Computed properties of TaNb2C3 (Cmmm)

This crystal was built from TaNb2N3 (Cmmm; itself made from NbN by substitution) by replacing N by C.

How was it computed?
The geometry is from PBEsol (Quantum ESPRESSO, 50 Ry cutoff) under symmetry constraints. Values from the machine-learned potential MACE-MPA-0 follow a separate relaxation.

Computing times, on virtual CPUs of a shared server
Method | k-points | One run
PBEsol (Quantum ESPRESSO) | 8×8×8 | 3.4 min on 16 CPUs
MACE-MPA-0 | n/a | under 1 s on 1 CPU
One run is the wall time to compute the 12-atom cell from scratch, at fixed geometry with those k-points, plus any analysis of its bands, orbitals and charges, which differs between methods.

The density of states is a broadened average over interpolated bands, and can be 20% or more from the value at the Fermi level itself. The formation energy's elemental references include diamond-cubic C.

Where are the atoms?
The crystal is orthorhombic (Cmmm). Its primitive cell in extended XYZ format, in Å:
12
Lattice="2.2198 -6.6815 0 2.2198 6.6815 0 0 0 4.4405" pbc="T T T"
C 0 0 0
C 2.22 2.233 0
C 2.22 -2.233 0
C 2.22 0 2.22
C 2.22 -4.435 2.22
C 2.22 4.435 2.22
Nb 0 0 2.22
Nb 2.22 -4.469 0
Nb 2.22 4.469 0
Nb 2.22 0 0
Ta 2.22 2.206 2.22
Ta 2.22 -2.206 2.22

What does the calculation predict?
Method | Formation energy (eV/atom) | Volume per atom (Å³) | Bulk modulus (GPa) | Density of states within 0.4 eV of E_F (states/eV per atom)
PBEsol | −0.659 | 10.98 | n/a | 0.33
MACE-MPA-0 | −0.579 | 11.35 | 352 | n/a

It has no band gap in PBEsol, and the states at the Fermi level are mainly Nb d, Ta d and C p.

What has been measured?
A sample of this composition has been made, with a cell that fits Fm-3m (Demirskyi et al., 2022).

What is known of its stability?
At 0 K, MACE-MPA-0 finds no imaginary vibration in a supercell of 24 atoms.